Relaxed structures: Ga2AsCl

Biaxial strain was applied to Ga2AsCl in the (001) plane. Positive strain is tensile. Indices refer to the conventional cell of the ordered crystal (Pmn21). The atoms and the rest of the lattice relaxed, so that the only stress is the imposed one.

Ga2AsCl (Pmn21), relaxed in PBEsol (VASP):
{"group": "Pmn2_1", "cell": {"a": 3.945, "b": 5.708, "c": 9.238}, "sites": [["As", "2a", 0, 0.5937, 0.3531], ["Cl", "2a", 0, 0.9581, 0.6708], ["Ga", "2a", 0, 0.6475, 0.8597], ["Ga", "2a", 0, 0.7685, 0.1163]]}

Ga2AsCl (Pmn21), relaxed in r2SCAN (VASP):
{"group": "Pmn2_1", "cell": {"a": 3.946, "b": 5.741, "c": 9.326}, "sites": [["As", "2a", 0, 0.5899, 0.3486], ["Cl", "2a", 0, 0.9599, 0.6708], ["Ga", "2a", 0, 0.6463, 0.8636], ["Ga", "2a", 0, 0.7705, 0.117]]}

Ga2AsCl (Pmn21), -2% biaxial strain in the (001) plane, relaxed in PBEsol (VASP):
{"group": "Pmn2_1", "cell": {"a": 3.866, "b": 5.594, "c": 9.42}, "sites": [["As", "2a", 0, 0.6072, 0.3512], ["Cl", "2a", 0, 0.946, 0.6685], ["Ga", "2a", 0, 0.6434, 0.8647], ["Ga", "2a", 0, 0.7714, 0.1156]]}

Ga2AsCl (Pmn21), -1% biaxial strain in the (001) plane, relaxed in PBEsol (VASP):
{"group": "Pmn2_1", "cell": {"a": 3.906, "b": 5.651, "c": 9.33}, "sites": [["As", "2a", 0, 0.6002, 0.3522], ["Cl", "2a", 0, 0.9524, 0.6697], ["Ga", "2a", 0, 0.6456, 0.8622], ["Ga", "2a", 0, 0.7699, 0.116]]}

Ga2AsCl (Pmn21), +1% biaxial strain in the (001) plane, relaxed in PBEsol (VASP):
{"group": "Pmn2_1", "cell": {"a": 3.985, "b": 5.765, "c": 9.15}, "sites": [["As", "2a", 0, 0.5863, 0.354], ["Cl", "2a", 0, 0.9641, 0.672], ["Ga", "2a", 0, 0.6504, 0.8572], ["Ga", "2a", 0, 0.7665, 0.1169]]}

Ga2AsCl (Pmn21), +2% biaxial strain in the (001) plane, relaxed in PBEsol (VASP):
{"group": "Pmn2_1", "cell": {"a": 4.024, "b": 5.822, "c": 9.057}, "sites": [["As", "2a", 0, 0.5798, 0.355], ["Cl", "2a", 0, 0.9693, 0.6732], ["Ga", "2a", 0, 0.6526, 0.8545], ["Ga", "2a", 0, 0.7648, 0.1173]]}

Ga2AsCl (Pmn21), +2% biaxial strain in the (001) plane, relaxed in r2SCAN (VASP):
{"group": "Pmn2_1", "cell": {"a": 4.025, "b": 5.86, "c": 9.149}, "sites": [["As", "2a", 0, 0.5778, 0.35], ["Cl", "2a", 0, 0.9703, 0.6737], ["Ga", "2a", 0, 0.6503, 0.8586], ["Ga", "2a", 0, 0.7674, 0.1176]]}

Ga2AsCl (Pmn21), +2% biaxial strain in the (001) plane, other dimensions held, relaxed in PBEsol (VASP):
{"group": "Pmn2_1", "cell": {"a": 4.024, "b": 5.822, "c": 9.238}, "sites": [["As", "2a", 0, 0.5787, 0.3515], ["Cl", "2a", 0, 0.9712, 0.6745], ["Ga", "2a", 0, 0.6539, 0.8568], ["Ga", "2a", 0, 0.7628, 0.1171]]}
